Relaxed structures: HfSnS4

In HfSnS4, every S atom was replaced by Se or Te. Each began in the structure of HfSnS4, and the atoms and the lattice relaxed within its symmetry.

HfSnS4 (Imma), relaxed in r2SCAN:
{"group": "Imma", "cell": {"a": 7.313, "b": 7.351, "c": 10.529}, "sites": [["Hf", "4c", 0.25, 0.25, 0.25], ["S", "8h", 0, 0.0088, 0.2486], ["S", "8i", 0.2437, 0.25, 0.0038], ["Sn", "4a", 0, 0, 0]]}

HfSnSe4 (Imma), relaxed in r2SCAN:
{"group": "Imma", "cell": {"a": 7.584, "b": 7.716, "c": 11.012}, "sites": [["Hf", "4c", 0.25, 0.25, 0.25], ["Se", "8h", 0, 0.0056, 0.2521], ["Se", "8i", 0.2498, 0.25, 0.003], ["Sn", "4a", 0, 0, 0]]}

HfSnTe4 (Imma), relaxed in r2SCAN:
{"group": "Imma", "cell": {"a": 7.966, "b": 8.336, "c": 12.076}, "sites": [["Hf", "4c", 0.25, 0.25, 0.25], ["Sn", "4a", 0, 0, 0], ["Te", "8h", 0, 0.0004, 0.7477], ["Te", "8i", 0.2346, 0.25, 0.4906]]}

HfSnSe4 (Imma), held on the lattice of HfSnS4, relaxed in r2SCAN:
{"group": "Imma", "cell": {"a": 7.313, "b": 7.35, "c": 10.529}, "sites": [["Hf", "4c", 0.25, 0.25, 0.25], ["Se", "8h", 0, 0.0076, 0.7418], ["Se", "8i", 0.2389, 0.25, 0.5033], ["Sn", "4a", 0, 0, 0]]}

HfSnSe4 (Imma), held on the lattice of HfSnS4, relaxed in PBEsol:
{"group": "Imma", "cell": {"a": 7.21, "b": 7.301, "c": 10.423}, "sites": [["Hf", "4c", 0.25, 0.25, 0.25], ["Se", "8h", 0, 0.011, 0.7383], ["Se", "8i", 0.231, 0.25, 0.504], ["Sn", "4a", 0, 0, 0]]}
